Computed properties of TaRhAuMn (I-4m2)

TaRhAuMn was built from TaRhNiCu (I-4m2) by replacing Cu by Mn, then replacing Ni by Au.

Our DFT code relaxed the cell in PBEsol, with our DFT code's soft PAW datasets, plane waves to 420 eV, Gaussian smearing of 0.1 eV. That geometry also served for MN15-L (VASP). A copy was also relaxed with the hybrid HSE06 (our DFT code) and the machine-learned potential MACE-MPA-0.

Computing times, on virtual CPUs of a shared AMD EPYC server
Method | k-points | One run
PBEsol (our DFT code) | 10×10×5 | 2.2 min on 1 CPU
MN15-L (VASP) | 10×10×5 | not given
r2SCAN (our DFT code) | 10×10×5 | 1.9 min on 1 CPU
HSE06 (our DFT code) | 8×8×4 | 2.9 min on 16 CPUs
MACE-MPA-0 | n/a | under 1 s on 1 CPU
PBEsol+DMFT (w2dynamics) | 16×16×16 | not given
One run is the wall time to compute the 8-atom cell from scratch, at fixed geometry with those k-points, plus any analysis of its bands, orbitals and charges, which differs between methods. DMFT's k-points and times are for primitive cells, which can have fewer atoms, and one run covers its bands and all the iterations of its loop.

The formation energy's elemental references include antiferromagnetic fcc Mn. HSE06 tends to make a metal's bands too wide and its moments too large, so a GGA is often nearer to measurement. MN15-L is a nonseparable meta-GGA of the Minnesota family, fitted mostly to molecules. The density of states is a broadened average over interpolated bands, and can be 20% or more from the value at the Fermi level itself. Bulk TaRhAuMn was computed with one antiparallel order, which can lower its symmetry. At its relaxed geometry under PBEsol, the parallel order ends within 15 meV per magnetic atom, so the true order is left open.

Property | PBEsol | HSE06 | MACE-MPA-0 | MN15-L
Formation energy (eV/atom) | −0.231 | −0.330 | −0.197 | n/a
Volume per atom (Å³) | 14.80 | 15.65 | 15.69 | n/a
Bulk modulus (GPa) | 221 | 185 | 179 | n/a
Density of states within 0.4 eV of E_F (states/eV per atom) | 0.64 | 0.28 | n/a | 0.45
Shear modulus (GPa) | 101 | 72 | 63 | n/a

It has no band gap in PBEsol. It has none in HSE06 either. Dynamical mean-field theory (PBEsol+DMFT in w2dynamics; U = 6 eV and J = 0.76 eV on Mn d; U = 4.5 eV and J = 0.67 eV on Rh d) describes the paramagnet at 600 K. Such results depend on U and J. The paramagnet is a bad metal, in which d electrons of Mn scatter too strongly to form quasiparticles, so it has no mass enhancement. It has unscreened d moments of up to 2.9 μB.

At 0 K, PBEsol finds no imaginary vibration at the zone centre.

data_TaRhAuMn
_symmetry_space_group_name_H-M 'I-4m2'
_symmetry_Int_Tables_number 119
_cell_length_a 3.863
_cell_length_b 3.863
_cell_length_c 7.932
_cell_angle_alpha 90
_cell_angle_beta 90
_cell_angle_gamma 90
loop_
_atom_site_label
_atom_site_fract_x
_atom_site_fract_y
_atom_site_fract_z
Au1 0 0.5 0.25
Mn1 0 0 0.5
Rh1 0.5 0 0.25
Ta1 0 0 0